Relaxed structures: YNi2In

Films of YNi2In with (10-10) faces were cut to different thicknesses. Each has the bulk's composition, and bare surfaces. Indices refer to the conventional cell of the ordered crystal (P63/mmc). The in-plane lattice was held at the bulk's, and all atoms relaxed.

YNi2In (P63/mmc), relaxed in r2SCAN+rVV10:
{"group": "P6_3/mmc", "cell": {"a": 4.352, "c": 8.473}, "sites": [["In", "2a", 0, 0, 0], ["Ni", "4f", "1/3", "2/3", 0.5816], ["Y", "2c", "1/3", "2/3", 0.25]]}

The (10-10) surface of YNi2In (P63/mmc), 3.8 Å film, relaxed in r2SCAN:
8
Lattice="4.3627 0 0 0 8.5429 0 0 0 15.5106" pbc="T T F"
Y 0 2.136 6.418
Ni 0 5.22 6.901
Ni 0 7.594 6.901
In 2.181 0 7.755
In 2.181 4.271 7.755
Ni 0 0.949 8.61
Ni 0 3.323 8.61
Y 0 6.407 9.093

The (10-10) surface of YNi2In (P63/mmc), 3.8 Å film, relaxed in PBEsol:
8
Lattice="4.348 0 0 0 8.3765 0 0 0 15.5106" pbc="T T F"
Y 0 2.094 6.444
Ni 0 5.105 6.867
Ni 0 7.46 6.867
In 2.174 0 7.755
In 2.174 4.188 7.755
Ni 0 0.916 8.644
Ni 0 3.272 8.644
Y 0 6.282 9.066

The (10-10) surface of YNi2In (P63/mmc), 3.8 Å film, relaxed in r2SCAN+rVV10:
8
Lattice="4.35 0 0 0 8.4842 0 0 0 15.5106" pbc="T T F"
Y 0 2.121 6.417
Ni 0 5.182 6.891
Ni 0 7.544 6.891
In 2.175 0 7.755
In 2.175 4.242 7.755
Ni 0 0.94 8.62
Ni 0 3.302 8.62
Y 0 6.363 9.093

The (10-10) surface of YNi2In (P63/mmc), 7.5 Å film, relaxed in r2SCAN:
16
Lattice="4.3627 0 0 0 8.5429 0 0 0 19.2764" pbc="T T F"
Y 0 2.136 6.772
Ni 0 5.253 6.777
Ni 0 7.561 6.777
In 2.181 4.446 7.657
In 2.181 8.368 7.657
Ni 0 0.636 8.936
Ni 0 3.635 8.936
Y 0 6.407 9.247
Y 2.181 2.136 10.03
Ni 2.181 4.908 10.341
Ni 2.181 7.907 10.341
In 0 0.175 11.619
In 0 4.097 11.619
Ni 2.181 0.982 12.499
Ni 2.181 3.29 12.499
Y 2.181 6.407 12.504

The (10-10) surface of YNi2In (P63/mmc), 7.5 Å film, relaxed in PBEsol:
16
Lattice="4.348 0 0 0 8.3765 0 0 0 19.2764" pbc="T T F"
Y 0 2.094 6.755
Ni 0 5.127 6.778
Ni 0 7.438 6.778
In 2.174 4.361 7.681
In 2.174 8.204 7.681
Ni 0 0.665 8.94
Ni 0 3.523 8.94
Y 0 6.282 9.228
Y 2.174 2.094 10.049
Ni 2.174 4.854 10.337
Ni 2.174 7.711 10.337
In 0 0.173 11.596
In 0 4.016 11.596
Ni 2.174 0.939 12.498
Ni 2.174 3.249 12.498
Y 2.174 6.282 12.521

The (10-10) surface of YNi2In (P63/mmc), 7.5 Å film, relaxed in r2SCAN+rVV10:
16
Lattice="4.35 0 0 0 8.4842 0 0 0 19.2764" pbc="T T F"
Y 0 2.121 6.758
Ni 0 5.212 6.775
Ni 0 7.515 6.775
In 2.175 4.418 7.668
In 2.175 8.308 7.668
Ni 0 0.645 8.938
Ni 0 3.597 8.938
Y 0 6.363 9.245
Y 2.175 2.121 10.032
Ni 2.175 4.888 10.338
Ni 2.175 7.839 10.338
In 0 0.176 11.608
In 0 4.066 11.608
Ni 2.175 0.97 12.502
Ni 2.175 3.272 12.502
Y 2.175 6.363 12.518

The (10-10) surface of YNi2In (P63/mmc), 11.3 Å film, relaxed in r2SCAN:
24
Lattice="4.3627 0 0 0 8.5429 0 0 0 23.0423" pbc="T T F"
Ni 0 5.229 6.74
Ni 0 7.585 6.74
Y 0 2.136 6.772
In 2.181 4.406 7.674
In 2.181 8.408 7.674
Ni 0 0.698 8.952
Ni 0 3.574 8.952
Y 0 6.407 9.141
Y 2.181 2.136 10.18
Ni 2.181 4.937 10.297
Ni 2.181 7.877 10.297
In 0 0 11.521
In 0 4.271 11.521
Ni 2.181 0.666 12.745
Ni 2.181 3.606 12.745
Y 2.181 6.407 12.863
Y 0 2.136 13.901
Ni 0 4.969 14.09
Ni 0 7.845 14.09
In 2.181 0.135 15.369
In 2.181 4.137 15.369
Ni 0 0.958 16.302
Ni 0 3.314 16.302
Y 0 6.407 16.27

The (10-10) surface of YNi2In (P63/mmc), 11.3 Å film, relaxed in PBEsol:
24
Lattice="4.348 0 0 0 8.3765 0 0 0 23.0423" pbc="T T F"
Y 0 2.094 6.769
Ni 0 5.105 6.754
Ni 0 7.46 6.754
In 2.174 4.319 7.702
In 2.174 8.246 7.702
Ni 0 0.71 8.965
Ni 0 3.478 8.965
Y 0 6.282 9.134
Y 2.174 2.094 10.189
Ni 2.174 4.883 10.308
Ni 2.174 7.682 10.308
In 0 0 11.521
In 0 4.188 11.521
Ni 2.174 0.695 12.734
Ni 2.174 3.494 12.734
Y 2.174 6.282 12.854
Y 0 2.094 13.908
Ni 0 4.899 14.077
Ni 0 7.666 14.077
In 2.174 0.131 15.34
In 2.174 4.058 15.34
Ni 0 0.916 16.289
Ni 0 3.272 16.289
Y 0 6.282 16.273

The (10-10) surface of YNi2In (P63/mmc), 11.3 Å film, relaxed in r2SCAN+rVV10:
24
Lattice="4.35 0 0 0 8.4842 0 0 0 23.0423" pbc="T T F"
Ni 0 5.188 6.746
Ni 0 7.538 6.746
Y 0 2.121 6.768
In 2.175 4.377 7.689
In 2.175 8.35 7.689
Ni 0 0.701 8.961
Ni 0 3.541 8.961
Y 0 6.363 9.145
Y 2.175 2.121 10.186
Ni 2.175 4.918 10.302
Ni 2.175 7.809 10.302
In 0 0 11.521
In 0 4.242 11.521
Ni 2.175 0.676 12.741
Ni 2.175 3.567 12.741
Y 2.175 6.363 12.856
Y 0 2.121 13.897
Ni 0 4.943 14.081
Ni 0 7.783 14.081
In 2.175 0.134 15.353
In 2.175 4.108 15.353
Ni 0 0.946 16.296
Ni 0 3.296 16.296
Y 0 6.363 16.274
